Computed properties of Rb2BaCd2S4 (C2/m)

This crystal was built from Cs2BaCd2Se4 (C2/m) by replacing Cs by Rb, then replacing Se by S.

Method
HSE06: hybrid DFT (VASP), gave the structure
r2SCAN: meta-GGA DFT (VASP), relaxed for itself
PET-MAD-S 1.6: machine-learned potential, relaxed for itself
mBJ: DFT with a model potential (VASP), at the HSE06 geometry

Computing times, on virtual CPUs of a shared Intel Xeon server
Method | k-points | One run
HSE06 (VASP) | 3×2×3 | 5.2 min on 8 CPUs
r2SCAN (VASP) | 6×4×6 | 5.1 min on 4 CPUs
mBJ (VASP) | 6×4×6 | 10 min on 2 CPUs
TPSSh (VASP) | 3×2×3 | 2.9 min on 12 CPUs
PET-MAD-S 1.6 | n/a | under 1 s on 1 CPU
One run is the wall time to compute the 9-atom cell from scratch, at fixed geometry with those k-points, plus any analysis of its bands, orbitals and charges, which differs between methods. Semilocal runs correct the energies, forces and stresses of HSE06 (VASP) for a coarse k-mesh, and a single run's time leaves them out.

The formation energy's elemental references include the S8 molecule. The HSE06 k-mesh is coarse, which can put its gap about 0.1 eV off.

Structure
The crystal is monoclinic (C2/m). Its primitive cell in extended XYZ format, in Å:
9
Lattice="0 4.3414 0 -3.1305 0 7.782 8.456 -2.1707 -0.2267" pbc="T T T"
S 3.076 0 1.19
S 2.249 2.171 6.366
S 7.325 0 1.699
S -2 2.171 5.856
Cd 5.467 0 0.063
Cd -0.142 2.171 7.492
Rb 0.288 0 4.262
Rb 5.037 2.171 3.293
Ba 0 0 0

Stability
At 0 K, PET-MAD-S 1.6 finds no imaginary vibration in a supercell of 18 atoms.

Properties
Band gap (eV): HSE06 gives 2.71, r2SCAN gives 2.09, mBJ gives 3.25
Formation energy (eV/atom): HSE06 gives −1.257, r2SCAN gives −1.367, PET-MAD-S 1.6 gives −1.404
Volume per atom (Å³): HSE06 gives 31.40, r2SCAN gives 30.97, PET-MAD-S 1.6 gives 31.14
Bulk modulus (GPa): PET-MAD-S 1.6 gives 17
Harmonic-mean electron mass (m_e): r2SCAN gives 0.311

In HSE06 the gap is indirect. AK13 in the program VASP disagrees on the harmonic-mean electron mass, giving 0.732 m_e.